Computed properties of LaSeF (P-6m2)

The starting structure is a calculated one from the Alexandria database (agm001262112).

Method
r2SCAN: meta-GGA DFT (our DFT code), gave the structure
HSE06: hybrid DFT (VASP), at the r2SCAN geometry
PBEsol: plane-wave DFT (our DFT code), relaxed for itself

Computing times, on virtual CPUs of a shared AMD EPYC server
Method | k-points | One run
r2SCAN (our DFT code) | 8×8×7 | 18 s on 1 CPU
r2SCAN (VASP) | 8×8×7 | not given
PBEsol (our DFT code) | 8×8×7 | 12 s on 1 CPU
mBJ (VASP) | 8×8×7 | not given
HSE06 (VASP) | 4×4×4 | not given
DSH (VASP) | 4×4×4 | not given
RPA@r2SCAN (VASP) | n/a | not given
One run is the wall time to compute the 3-atom cell from scratch, at fixed geometry with those k-points, plus any analysis of its bands, orbitals and charges, which differs between methods. One run of DSH (VASP) leaves out the run for its permittivity. The RPA's time for a cell covers about twenty starts of its program, on the primitive cell and several k-meshes, which count as one run.

For the thermal conductivity, force constants were fitted to randomly displaced supercells, with k-meshes of their own, for the phonons' Boltzmann equation with three-phonon, four-phonon and isotope scattering. The crystal is perfect, ordered and at its 0 K volume, and conduction and scattering by electrons are left out. With r2SCAN or PBEsol, half of about 90 measured crystals came within a fifth and nine in ten within a factor of 2, not counting the softest and most anharmonic, for which no value is given. A learned potential lacks long-range dipole forces, and is typically 10 to 25% from DFT.

Structure
The crystal is hexagonal (P-6m2). Its primitive cell in extended XYZ format, in Å:
3
Lattice="4.1986 0 0 -2.0993 3.6361 0 0 0 4.2063" pbc="T T T"
F 2.099 1.212 0
Se 0 2.424 2.103
La 0 0 0

Properties
Property | Method and value
Band gap (eV) | r2SCAN gives 1.73, HSE06 gives 2.20, PBEsol gives 1.18
Formation energy (eV/atom) | r2SCAN gives −3.332, PBEsol gives −3.003
Volume per atom (Å³) | r2SCAN gives 21.40, PBEsol gives 20.66
Mean lattice thermal conductivity at 300 K (W/(m K)) | r2SCAN gives 7.38

In r2SCAN the gap is direct; the valence edge is mainly Se p; the conduction edge is mainly La d.

Experiment
A sample of this composition has been made, with a cell that fits P4/nmm (quoted by Univ. Stuttgart thesis, ch. 3.5 (author and year not shown)).

Stability
At 0 K, r2SCAN finds no imaginary vibration at the zone centre. The RPA's numerical error is about 5 meV per atom in a crystal with a clear gap and 15 in one without, or at times three times that, so it doesn't resolve smaller differences. In RPA@r2SCAN (VASP), at the r2SCAN geometry, this crystal's formation energy from the elements is −3.193 eV/atom.